Crystal record: Ag2MnSe2O8 (C2/c)

The starting structure is that of Na2MnS2O8 (C2/c), with Na replaced by Ag, and S replaced by Se.

VASP relaxed the atoms and the lattice in PBE+U, with PBE PAW potentials (O, Mn_pv, Se, Ag), a 520 eV cutoff, Gaussian smearing of 0.05 eV, U = 3.9 eV on Mn d and 4×4×3 k-points along the computed cell's own vectors. r2SCAN was run once at that geometry, with no U, from the same starting spins. The spins are collinear and spin–orbit coupling is left out, so no moment has an orbital part. An atom's moment is the part within a sphere round it, so the atoms' moments needn't add up to the cell's. In a test, such moments on V to Ni lay typically 0.2 to 0.4 μB from measured ordered moments. In a test, a search of spin orders like the one below ended with antiparallel spins for three in four known antiferromagnets, and with parallel ones for seven in eight ferromagnets.

Computing times, on virtual CPUs of a shared Intel Xeon server
Method | k-points | Work | Runs | Total CPU time
PBE+U (VASP) | 4×4×3 | 1 cell of 26 atoms, relaxed | 8 | 3.5 h
r2SCAN (VASP) | 4×4×3 | 1 cell of 26 atoms, fixed geometry | 1 | 83 min
A total includes any relaxation, mostly from another method's geometry, and further runs for band edges, spin states, other properties or references, whose cells and meshes can differ.

The PBE+U formation energy is against the pure elements, each relaxed by the same method but with no U on Mn. It includes the fitted corrections of Wang et al. (2021) that the Materials Project uses: −0.687 eV for each O and −1.668 eV for each Mn. In a test on known compounds, such values lay typically 0.05 eV per atom from measured enthalpies, and over 0.18 in one case of ten. It doesn't show whether the crystal is stable against other compounds.

Property | Method and value
Net spin moment of the 26-atom cell | PBE+U gives 0.00 μB, r2SCAN gives 0.00 μB
Formation energy | PBE+U gives −1.146 eV/atom
Volume | PBE+U gives 14.94 Å³ per atom

In PBE+U the state given has antiparallel spins that cancel, and a gap at the computed k-points. Its spins started with sizes of 5 μB on Mn. The crystal was first relaxed from a start with parallel spins, and one other pattern of signs was then tried at that geometry. That lay 4 meV per atom of Mn below the first state, so it was relaxed in its turn and is the one given. The first had parallel spins, with a net moment of 10.00 μB for this cell. So small a difference leaves the true order open. The relaxation kept the symmetry of the atoms and their starting spins. Any distortions of under 0.02 Å were then averaged out.

The crystal is monoclinic (C2/c). Its 26-atom cell in fractional coordinates:
a, b, c = 6.883, 6.883, 10.018 Å; α, β, γ = 115.17°, 115.17°, 77.37°
O 0.0485 0.2632 0.295
O 0.2632 0.0485 0.795
O 0.7368 0.9515 0.205
O 0.9515 0.7368 0.705
O 0.0756 0.2304 0.0183
O 0.2304 0.0756 0.5183
O 0.7696 0.9244 0.4817
O 0.9244 0.7696 0.9817
O 0.5451 0.2719 0.3935
O 0.2719 0.5451 0.8935
O 0.7281 0.4549 0.1065
O 0.4549 0.7281 0.6065
O 0.1352 0.6091 0.2691
O 0.6091 0.1352 0.7691
O 0.3909 0.8648 0.2309
O 0.8648 0.3909 0.7309
Mn 0.9186 0.0814 0.75
Mn 0.0814 0.9186 0.25
Se 0.6113 0.0075 0.3301
Se 0.0075 0.6113 0.8301
Se 0.9925 0.3887 0.1699
Se 0.3887 0.9925 0.6699
Ag 0.4241 0.3321 0.0756
Ag 0.6679 0.5759 0.4244
Ag 0.3321 0.4241 0.5756
Ag 0.5759 0.6679 0.9244

Spin moments in μB, in the same order of atoms:
PBE+U: −0.01 0.01 −0.01 0.01 0.00 0.00 0.00 0.00 0.00 0.00 0.00 0.00 −0.01 0.01 −0.01 0.01 4.63 −4.63 −0.01 0.01 −0.01 0.01 0.00 0.00 0.00 0.00
r2SCAN: −0.02 0.02 −0.02 0.02 0.01 −0.01 0.01 −0.01 0.00 0.00 0.00 0.00 −0.02 0.02 −0.02 0.02 4.56 −4.56 −0.01 0.01 −0.01 0.01 0.00 0.00 0.00 0.00